Crystal record: LaYSbC2 (I4mm)

LaYSbC2 was derived from LaYSbO2 (I4mm) by replacing O by C.

Method
The geometry is from r2SCAN (our DFT code, 500 eV cutoff) under symmetry constraints. Values from PBEsol (our DFT code) follow a separate relaxation.

Computing times, on virtual CPUs of a shared AMD EPYC server
Method | k-points | One run
r2SCAN (our DFT code) | 10×10×10 | 67 s on 1 CPU
PBEsol (our DFT code) | 10×10×10 | 35 s on 1 CPU
SCAN (VASP) | 10×10×10 | not given
HSE06 (our DFT code) | 8×8×8 | 36 s on 6 CPUs
One run is the wall time to compute the 5-atom cell from scratch, at fixed geometry with those k-points, plus any analysis of its bands, orbitals and charges, which differs between methods.

The cell's proportions changed by 25% as it relaxed. A machine-learned potential finds that this structure, once disturbed, distorts and gains at least 812 meV per atom. The formation energy's elemental references include diamond-cubic C. The plasma energy is the unscreened one, from the bands' slopes on the Fermi surface, which was sampled on a fine grid of its own, and not on the k-mesh. It is not the plasmon's energy, which is shifted by transitions between bands. Among metals that have been measured, Drude fits to optical data mostly come within 10% of such values for simple and noble metals. They are up to about 40% lower for transition metals and their compounds, and lower still for strongly correlated ones. The mean over directions is a root mean square, and can be far from the value in any one direction: here the values in the basal plane and along c differ by a factor of up to 4.7. The product ρλ of resistivity and mean free path follows from the Fermi surface alone, which was sampled on a fine grid of its own, and not on the k-mesh. It assumes one mean free path λ for all electrons, and gives neither ρ nor λ by itself. The smaller it is, the less resistivity a thin film's or wire's surfaces add. As a guide to real films it is rough: among metals that have been measured, fits to resistivity against thickness match it for some, and are larger for most, at times tenfold. The mean over directions is a harmonic one, and can be far from the value in any one direction: here the values in the basal plane and along c differ more than tenfold.

Structure
Tetragonal, I4mm (No. 107), with a = 3.689 Å, c = 15.807 Å
C 4b (0, 1/2, 0.0937)
Y 2a (0, 0, 0.6891)
Sb 2a (0, 0, 0.3303)
La 2a (0, 0, 0.9882)

Properties
Property | Method and value
Formation energy (eV/atom) | r2SCAN gives 0.197, PBEsol gives 0.317
Volume per atom (Å³) | r2SCAN gives 21.51, PBEsol gives 20.52
Drude plasma energy (mean over directions), in eV | r2SCAN gives 4.87, PBEsol gives 4.72
Resistivity times mean free path, ρλ (mean over directions), in 10⁻¹⁶ Ω m² | r2SCAN gives 15.8, PBEsol gives 15.6

It has no band gap in r2SCAN. It has none in HSE06 either. VdW-DF2 in the program VASP disagrees on the volume per atom, giving 23.76 Å³.

Stability
At 0 K, PBEsol finds it unstable, with imaginary vibration at the zone centre (down to 420i cm⁻¹). In r2SCAN it is unstable against its elements.